Relaxed structures: BVS4

Films of BVS4 with (100) faces were cut to different thicknesses. Each has the bulk's composition, and bare surfaces. Indices refer to the conventional cell of the ordered crystal (I-4). The in-plane lattice was held at the bulk's, and all atoms relaxed.

The (100) surface of BVS4 (I-4), 5.0 Å film, relaxed in PBEsol (GPAW):
12
Lattice="5.0449 0 0 0 9.1061 0 0 0 17.7831" pbc="T T F"
S 2.691 1.584 7.697
S 4.903 3.753 7.723
S 2.668 6.112 7.718
S 4.88 8.283 7.698
V 1.273 2.653 8.893
B 3.795 2.657 8.893
V 1.249 7.206 8.89
B 3.773 7.21 8.89
S 4.9 1.559 10.065
S 2.688 3.73 10.085
S 4.877 6.137 10.086
S 2.664 8.306 10.06

The (100) surface of BVS4 (I-4), 10.1 Å film, relaxed in PBEsol (GPAW):
24
Lattice="5.0449 0 0 0 9.1061 0 0 0 22.8282" pbc="T T F"
S 0.215 3.071 6.501
S 4.005 4.718 6.688
B 5.001 2.223 8.075
S 1.026 0.805 8.458
V 3.577 4.987 8.83
S 1.336 5.238 9.033
S 3.599 7.403 8.997
S 3.741 2.81 9.222
V 0.001 8.686 10.028
B 2.304 6.372 10.171
S 3.562 5.307 11.282
S 1.342 7.57 11.272
S 4.005 0.754 11.547
S 1.18 3.016 11.556
B 0.219 1.819 12.657
V 2.522 4.133 12.8
S 3.826 7.363 13.606
S 1.186 0.685 13.796
S 3.969 2.85 13.831
V 3.99 0.434 13.998
S 1.496 5.358 14.37
B 2.567 6.776 14.753
S 3.562 0.165 16.141
S 2.308 7.624 16.327
